Relaxed structures: BiAlO3

The amount of Y in BiAlO3 was varied, by putting it in place of one Bi atom in cells of 40 and 20 atoms. In each cell the atoms and the lattice relaxed.

Y substituting for Bi in BiAlO3 (R3c), 12.5% Y, relaxed in HSE06:
{"group": "R3", "cell": {"a": 10.691, "c": 13.265}, "sites": [["Al", "3a", 0, 0, 0.2785], ["Al", "3a", 0, 0, 0.7816], ["Al", "9b", 0.0019, 0.5017, 0.7782], ["Al", "9b", 0.1679, 0.8311, 0.6115], ["Bi", "3a", 0, 0, 0.5025], ["Bi", "9b", 0.0041, 0.5, 0.5044], ["Bi", "9b", 0.1653, 0.3345, 0.336], ["O", "9b", 0.0633, 0.8898, 0.7073], ["O", "9b", 0.0636, 0.1702, 0.2056], ["O", "9b", 0.0636, 0.6721, 0.2068], ["O", "9b", 0.0651, 0.3927, 0.7074], ["O", "9b", 0.1065, 0.4337, 0.2081], ["O", "9b", 0.118, 0.6717, 0.7064], ["O", "9b", 0.1606, 0.0565, 0.8731], ["O", "9b", 0.1618, 0.101, 0.3741], ["Y", "3a", 0, 0, 0.0097]]}

Y substituting for Bi in BiAlO3 (R3c), 12.5% Y, relaxed in PBEsol:
{"group": "R3", "cell": {"a": 10.695, "c": 13.173}, "sites": [["Al", "3a", 0, 0, 0.2788], ["Al", "3a", 0, 0, 0.7813], ["Al", "9b", 0.0017, 0.5015, 0.7784], ["Al", "9b", 0.1677, 0.8314, 0.6121], ["Bi", "3a", 0, 0, 0.508], ["Bi", "9b", 0.0025, 0.5001, 0.5095], ["Bi", "9b", 0.1654, 0.3343, 0.3415], ["O", "9b", 0.0598, 0.1693, 0.2034], ["O", "9b", 0.0599, 0.6713, 0.205], ["O", "9b", 0.0601, 0.8873, 0.7056], ["O", "9b", 0.0612, 0.3896, 0.7053], ["O", "9b", 0.11, 0.4378, 0.2061], ["O", "9b", 0.1201, 0.6712, 0.7048], ["O", "9b", 0.1605, 0.0541, 0.8724], ["O", "9b", 0.1624, 0.1053, 0.372], ["Y", "3a", 0, 0, 0.0127]]}

Y substituting for Bi in BiAlO3 (R3c), 12.5% Y, relaxed in r2SCAN:
{"group": "R3", "cell": {"a": 10.708, "c": 13.25}, "sites": [["Al", "3a", 0, 0, 0.2784], ["Al", "3a", 0, 0, 0.7818], ["Al", "9b", 0.0018, 0.5015, 0.7781], ["Al", "9b", 0.1679, 0.8313, 0.6117], ["Bi", "3a", 0, 0, 0.5043], ["Bi", "9b", 0.0036, 0.5002, 0.5064], ["Bi", "9b", 0.1658, 0.3347, 0.338], ["O", "9b", 0.0622, 0.8891, 0.7068], ["O", "9b", 0.0625, 0.1696, 0.2043], ["O", "9b", 0.0626, 0.6716, 0.2061], ["O", "9b", 0.0642, 0.3919, 0.7067], ["O", "9b", 0.1075, 0.4349, 0.2075], ["O", "9b", 0.1178, 0.6713, 0.7056], ["O", "9b", 0.1607, 0.0558, 0.873], ["O", "9b", 0.1621, 0.1022, 0.3732], ["Y", "3a", 0, 0, 0.0122]]}

Y substituting for Bi in BiAlO3 (R3c), 25% Y, relaxed in HSE06:
20
Lattice="-5.3271 0 0 2.6636 -4.6134 0 0 3.0756 8.7686" pbc="T T T"
Y 0 0 0.128
O 1.565 -2.604 0.526
O -1.191 -1.956 0.526
O -3.037 -0.053 0.526
Al 0 -3.076 1.466
Bi -2.664 -1.538 2.286
O -1.436 -3.598 2.676
O 0.265 -1.571 2.676
O -1.493 0.556 2.676
Al 0 0 3.674
Bi -2.664 1.538 4.483
O -1.16 -0.975 4.895
O -3.902 -0.517 4.895
O -0.265 1.492 4.895
Al -2.664 -1.538 5.896
Bi 0 0 6.674
O 1.236 -2.042 7.103
O -2.386 -0.05 7.103
O -4.177 2.091 7.103
Al -2.664 1.538 8.022

Y substituting for Bi in BiAlO3 (R3c), 25% Y, relaxed in PBEsol:
20
Lattice="-5.3326 0 0 2.6663 -4.6182 0 0 3.0788 8.7145" pbc="T T T"
Y 0 0 0.176
O 1.566 -2.621 0.496
O -1.18 -1.951 0.496
O -3.053 -0.046 0.496
Al 0 -3.079 1.453
Bi -2.666 -1.539 2.332
O -1.454 -3.59 2.635
O 0.284 -1.564 2.635
O -1.496 0.536 2.635
Al 0 0 3.651
Bi -2.666 1.539 4.515
O -1.159 -0.996 4.844
O -3.891 -0.506 4.844
O -0.283 1.501 4.844
Al -2.666 -1.539 5.858
Bi 0 0 6.698
O 1.228 -2.029 7.049
O -2.371 -0.049 7.049
O -4.19 2.078 7.049
Al -2.666 1.539 7.993

Y substituting for Bi in BiAlO3 (R3c), 25% Y, relaxed in r2SCAN:
20
Lattice="-5.337 0 0 2.6685 -4.6219 0 0 3.0813 8.756" pbc="T T T"
Y 0 0 0.163
O 1.561 -2.605 0.513
O -1.193 -1.967 0.513
O -3.037 -0.049 0.513
Al 0 -3.081 1.462
Bi -2.668 -1.541 2.308
O -1.446 -3.605 2.657
O 0.269 -1.567 2.657
O -1.492 0.55 2.657
Al 0 0 3.668
Bi -2.668 1.541 4.506
O -1.162 -0.984 4.878
O -3.903 -0.515 4.878
O -0.271 1.499 4.878
Al -2.668 -1.541 5.89
Bi 0 0 6.694
O 1.235 -2.042 7.087
O -2.386 -0.048 7.087
O -4.186 2.091 7.087
Al -2.668 1.541 8.018
